Relaxed structures: Cr2O3

The outermost plane of Cr on both faces of a (010) film of Cr2O3 was replaced by Al, V or Mn. The film has 20 atoms in its cell. They relaxed, at the in-plane lattice that an earlier step gave it.

A (010) film of Cr2O3, about 8 Å thick, spin-polarized, not the ground state, relaxed in PBEsol (Quantum ESPRESSO):
20
Lattice="9.0787 0 0 0 2.8954 0 0 0 18.8113" pbc="T T F"
O 4.539 0 6.311
O 1.907 0 6.523
O 7.172 0 6.523
Cr 3.127 1.448 6.559
Cr 5.952 1.448 6.559
Cr 1.41 0 8.386
Cr 7.669 0 8.386
O 0 1.448 8.415
O 2.727 1.448 8.449
O 6.352 1.448 8.449
O 1.812 0 10.362
O 4.539 0 10.396
O 7.266 0 10.362
Cr 3.129 1.448 10.425
Cr 5.949 1.448 10.425
Cr 1.412 0 12.253
Cr 7.666 0 12.253
O 2.632 1.448 12.289
O 6.446 1.448 12.289
O 0 1.448 12.5

A (010) film of Cr2O3, about 8 Å thick, with Al for the outermost Cr, spin-polarized, relaxed in PBEsol (Quantum ESPRESSO):
20
Lattice="9.0787 0 0 0 2.8954 0 0 0 19.1865" pbc="T T F"
O 2.02 0 6.648
O 4.539 0 6.621
O 7.058 0 6.648
Al 3.111 1.448 6.847
Al 5.968 1.448 6.847
Cr 1.436 0 8.546
Cr 7.642 0 8.546
O 0 1.448 8.539
O 2.781 1.448 8.652
O 6.298 1.448 8.652
O 1.758 0 10.534
O 7.32 0 10.534
O 4.539 0 10.648
Cr 3.103 1.448 10.64
Cr 5.976 1.448 10.64
Al 1.429 0 12.34
Al 7.65 0 12.34
O 2.519 1.448 12.538
O 6.56 1.448 12.538
O 0 1.448 12.566

A (010) film of Cr2O3, about 8 Å thick, with V for the outermost Cr, spin-polarized, relaxed in PBEsol (Quantum ESPRESSO):
20
Lattice="9.0787 0 0 0 2.8954 0 0 0 19.1865" pbc="T T F"
O 4.539 0 6.294
O 1.974 0 6.67
O 7.105 0 6.67
V 3.231 1.448 6.811
V 5.847 1.448 6.811
Cr 1.416 0 8.539
Cr 7.663 0 8.539
O 0 1.448 8.546
O 2.774 1.448 8.644
O 6.305 1.448 8.644
O 1.766 0 10.542
O 7.313 0 10.542
O 4.539 0 10.641
Cr 3.123 1.448 10.648
Cr 5.955 1.448 10.648
V 1.308 0 12.376
V 7.771 0 12.376
O 2.565 1.448 12.517
O 6.513 1.448 12.517
O 0 1.448 12.892

A (010) film of Cr2O3, about 8 Å thick, with Mn for the outermost Cr, spin-polarized, relaxed in PBEsol (Quantum ESPRESSO):
20
Lattice="9.0787 0 0 0 2.8954 0 0 0 19.1865" pbc="T T F"
O 4.539 0 6.381
Mn 3.11 1.448 6.591
Mn 5.969 1.448 6.591
O 1.9 0 6.66
O 7.179 0 6.66
Cr 1.451 0 8.566
Cr 7.627 0 8.566
O 0 1.448 8.556
O 2.749 1.448 8.668
O 6.329 1.448 8.668
O 1.79 0 10.518
O 7.289 0 10.518
O 4.539 0 10.631
Cr 3.088 1.448 10.62
Cr 5.991 1.448 10.62
O 2.64 1.448 12.526
O 6.439 1.448 12.526
Mn 1.429 0 12.596
Mn 7.649 0 12.596
O 0 1.448 12.805
